Relaxed structures: CoNi4Si10

Biaxial strain was applied to CoNi4Si10 in the (001) plane. Positive strain is tensile. The atoms and the rest of the lattice relaxed, so that the only stress is the imposed one.

CoNi4Si10 (I4/mmm), relaxed in PBE (VASP):
{"group": "I4/mmm", "cell": {"a": 3.835, "c": 27.041}, "sites": [["Co", "2b", 0, 0, 0.5], ["Ni", "4e", 0, 0, 0.1003], ["Ni", "4e", 0, 0, 0.3001], ["Si", "4d", 0, 0.5, 0.25], ["Si", "8g", 0, 0.5, 0.0487], ["Si", "8g", 0, 0.5, 0.1494]]}

CoNi4Si10 (I4/mmm), relaxed in r2SCAN (VASP):
{"group": "I4/mmm", "cell": {"a": 3.804, "c": 26.515}, "sites": [["Co", "2b", 0, 0, 0.5], ["Ni", "4e", 0, 0, 0.101], ["Ni", "4e", 0, 0, 0.2998], ["Si", "4d", 0, 0.5, 0.25], ["Si", "8g", 0, 0.5, 0.049], ["Si", "8g", 0, 0.5, 0.1497]]}

CoNi4Si10 (I4/mmm), -2% biaxial strain in the (001) plane, relaxed in PBE (VASP):
{"group": "I4/mmm", "cell": {"a": 3.758, "c": 27.835}, "sites": [["Co", "2b", 0, 0, 0.5], ["Ni", "4e", 0, 0, 0.0997], ["Ni", "4e", 0, 0, 0.3004], ["Si", "4d", 0, 0.5, 0.25], ["Si", "8g", 0, 0.5, 0.0483], ["Si", "8g", 0, 0.5, 0.1489]]}

CoNi4Si10 (I4/mmm), -1% biaxial strain in the (001) plane, relaxed in PBE (VASP):
{"group": "I4/mmm", "cell": {"a": 3.797, "c": 27.465}, "sites": [["Co", "2b", 0, 0, 0.5], ["Ni", "4e", 0, 0, 0.1], ["Ni", "4e", 0, 0, 0.3003], ["Si", "4d", 0, 0.5, 0.25], ["Si", "8g", 0, 0.5, 0.0485], ["Si", "8g", 0, 0.5, 0.1491]]}

CoNi4Si10 (I4/mmm), +1% biaxial strain in the (001) plane, relaxed in PBE (VASP):
{"group": "I4/mmm", "cell": {"a": 3.874, "c": 26.661}, "sites": [["Co", "2b", 0, 0, 0.5], ["Ni", "4e", 0, 0, 0.1006], ["Ni", "4e", 0, 0, 0.3], ["Si", "4d", 0, 0.5, 0.25], ["Si", "8g", 0, 0.5, 0.0489], ["Si", "8g", 0, 0.5, 0.1495]]}

CoNi4Si10 (I4/mmm), +2% biaxial strain in the (001) plane, relaxed in PBE (VASP):
{"group": "I4/mmm", "cell": {"a": 3.912, "c": 26.307}, "sites": [["Co", "2b", 0, 0, 0.5], ["Ni", "4e", 0, 0, 0.1008], ["Ni", "4e", 0, 0, 0.2999], ["Si", "4d", 0, 0.5, 0.25], ["Si", "8g", 0, 0.5, 0.049], ["Si", "8g", 0, 0.5, 0.1496]]}

CoNi4Si10 (I4/mmm), +2% biaxial strain in the (001) plane, relaxed in r2SCAN (VASP):
{"group": "I4/mmm", "cell": {"a": 3.88, "c": 25.948}, "sites": [["Co", "2b", 0, 0, 0.5], ["Ni", "4e", 0, 0, 0.1011], ["Ni", "4e", 0, 0, 0.2998], ["Si", "4d", 0, 0.5, 0.25], ["Si", "8g", 0, 0.5, 0.0492], ["Si", "8g", 0, 0.5, 0.1497]]}

CoNi4Si10 (I4/mmm), +2% biaxial strain in the (001) plane, other dimensions held, relaxed in PBE (VASP):
{"group": "I4/mmm", "cell": {"a": 3.912, "c": 27.041}, "sites": [["Co", "2b", 0, 0, 0.5], ["Ni", "4e", 0, 0, 0.1003], ["Ni", "4e", 0, 0, 0.3001], ["Si", "4d", 0, 0.5, 0.25], ["Si", "8g", 0, 0.5, 0.0487], ["Si", "8g", 0, 0.5, 0.1493]]}
